Magnetic moments of BaGd2B18 (P4/mmm)

The starting structure is that of Ba2SrB18 (P4/mmm), with Ba replaced by Gd, and Sr replaced by Ba.

VASP relaxed the atoms and the lattice in PBE+U, with PBE PAW potentials (B, Ba_sv_GW, Gd), a 520 eV cutoff, Gaussian smearing of 0.1 eV, U = 6 eV on Gd f and 6×6×2 k-points along the computed cell's own vectors. The spins are collinear and spin–orbit coupling is left out, so no moment has an orbital part. An atom's moment is the part within a sphere round it, so the atoms' moments needn't add up to the cell's. In a test, a search of spin orders like the one below ended with antiparallel spins for three in four known antiferromagnets, and with parallel ones for seven in eight ferromagnets.

Computing times, on virtual CPUs of a shared Intel Xeon server
Method | k-points | Work | Runs | Total CPU time
PBE+U (VASP) | 6×6×2 | 1 cell of 21 atoms, relaxed | 7 | 4 h
A total includes any relaxation, mostly from another method's geometry, and further runs for band edges, spin states, other properties or references, whose cells and meshes can differ.

The PBE+U formation energy is against the pure elements, each relaxed by the same method, and has no fitted corrections. In a test on known compounds, such values lay typically 0.05 eV per atom from measured enthalpies, and over 0.18 in one case of ten. It doesn't show whether the crystal is stable against other compounds.

Net spin moment of the 21-atom cell: PBE+U gives 0.00 μB
Formation energy: PBE+U gives −0.431 eV/atom
Volume: PBE+U gives 10.27 Å³ per atom

In PBE+U the state given has antiparallel spins that cancel, and no gap or one of under 0.1 eV. Its spins started with sizes of 7 μB on Gd. The crystal was first relaxed from a start with parallel spins, and one other pattern of signs was then tried at that geometry. That lay 7 meV per atom of Gd below the first state, so it was relaxed in its turn and is the one given. The first had parallel spins, with a net moment of 14.07 μB for this cell. So small a difference leaves the true order open. The relaxation kept the symmetry of the atoms and their starting spins. Any distortions of under 0.02 Å were then averaged out.

The crystal is tetragonal (P4/mmm). Its 21-atom cell in fractional coordinates:
a, b, c = 4.157, 4.157, 12.479 Å; α, β, γ = 90°, 90°, 90°
B 0.2009 0.5 0.1715
B 0.1996 0.5 0.5
B 0.2009 0.5 0.8285
B 0.5 0.5 0.2699
B 0.5 0.5 0.5989
B 0.5 0.5 0.9302
B 0.5 0.2009 0.1715
B 0.5 0.1996 0.5
B 0.5 0.2009 0.8285
B 0.5 0.5 0.0698
B 0.5 0.5 0.4011
B 0.5 0.5 0.7301
B 0.5 0.7991 0.1715
B 0.5 0.8004 0.5
B 0.5 0.7991 0.8285
B 0.7991 0.5 0.1715
B 0.8004 0.5 0.5
B 0.7991 0.5 0.8285
Ba 0 0 0
Gd 0 0 0.3344
Gd 0 0 0.6656

Spin moments in μB, in the same order of atoms:
PBE+U: 0.00 0.00 0.00 −0.01 0.01 0.00 0.00 0.00 0.00 0.00 −0.01 0.01 0.00 0.00 0.00 0.00 0.00 0.00 0.00 6.89 −6.89